Relaxed structures: Ni3IrSi4

In Ni3IrSi4, one Si atom in 16 (site 4 of 4) was replaced by Ga or As. All runs used one cell of 32 atoms, in which the atoms and the lattice relaxed.

Ni3IrSi4 (Pm), relaxed in PBEsol:
{"group": "Pm", "cell": {"a": 5.194, "b": 3.345, "c": 5.746, "beta": 90.03}, "sites": [["Ir", "1a", 0.5057, 0, 0.6885], ["Ni", "1a", 0.0069, 0, 0.8119], ["Ni", "1b", 0.4951, 0.5, 0.3041], ["Ni", "1b", 0.9902, 0.5, 0.1929], ["Si", "1a", 0.1779, 0, 0.4085], ["Si", "1a", 0.6828, 0, 0.0857], ["Si", "1b", 0.3155, 0.5, 0.9318], ["Si", "1b", 0.8259, 0.5, 0.5766]]}

Ga substituting for Si (site 4 of 4) in Ni3IrSi4 (Pm), 1 in 16, relaxed in PBEsol:
32
Lattice="-5.2119 0 -5.7771 5.2199 0 -5.7843 5.2159 -6.6578 -0.0036" pbc="T T T"
Ni -0.057 -0.843 -10.443
Ni 2.599 -4.149 -9.825
Si 6.17 -5.826 -9.217
Si 0.924 -2.496 -9.157
Si 4.311 -4.184 -8.241
Si -0.905 -0.809 -8.237
Ir 2.61 -5.826 -7.616
Ir 7.868 -5.826 -7.597
Ir 2.644 -2.545 -7.57
Ni 5.294 -5.826 -6.931
Ni 0.042 -2.491 -6.869
Ni 5.257 -2.502 -6.872
Si 6.879 -4.152 -6.193
Si 1.664 -0.842 -6.189
Si 1.64 -4.187 -6.148
Si -3.576 -0.806 -6.144
Si 8.782 -5.826 -5.308
Si -1.652 -2.474 -5.297
Si 3.564 -2.519 -5.301
Ga 3.603 -5.826 -5.24
Ni -0.061 -4.151 -4.663
Ni 5.216 -4.104 -4.659
Ni 0 -0.889 -4.656
Ni 2.54 -4.088 -3.983
Ni -2.676 -0.905 -3.979
Ni 2.595 -0.844 -4.045
Si 6.145 -5.826 -3.456
Si 0.92 -2.498 -3.376
Si 4.291 -4.144 -2.466
Si -0.925 -0.85 -2.462
Ir 2.64 -2.449 -1.789
Ni 5.237 -5.826 -1.111

As substituting for Si (site 4 of 4) in Ni3IrSi4 (Pm), 1 in 16, relaxed in PBEsol:
32
Lattice="-5.2114 0 -5.7549 5.2096 0 -5.7533 5.2105 -6.7148 0.0008" pbc="T T T"
Ni -0.048 -0.827 -10.399
Ni 2.575 -4.212 -9.76
Si 6.135 -5.875 -9.15
Si 0.934 -2.503 -9.154
Si 4.298 -4.199 -8.208
Si -0.913 -0.837 -8.209
Ir 2.624 -5.875 -7.56
Ir 7.844 -5.875 -7.547
Ir 2.635 -2.536 -7.541
Ni 5.26 -5.875 -6.868
Ni 0.029 -2.502 -6.835
Ni 5.239 -2.534 -6.834
Si 1.606 -4.182 -6.168
Si 6.865 -4.191 -6.153
Si -3.605 -0.855 -6.169
Si 1.654 -0.845 -6.154
Si 8.763 -5.875 -5.266
Si -1.657 -2.538 -5.254
Si 3.554 -2.498 -5.253
As 3.596 -5.875 -5.24
Ni -0.047 -4.209 -4.645
Ni 5.181 -4.153 -4.629
Ni -0.03 -0.883 -4.63
Ni 2.571 -4.173 -3.993
Ni -2.64 -0.863 -3.994
Ni 2.575 -0.824 -4.006
Si 6.134 -5.875 -3.399
Si 0.935 -2.534 -3.4
Si 4.301 -4.189 -2.419
Si -0.909 -0.847 -2.42
Ir 2.636 -2.5 -1.787
Ni 5.245 -5.875 -1.075
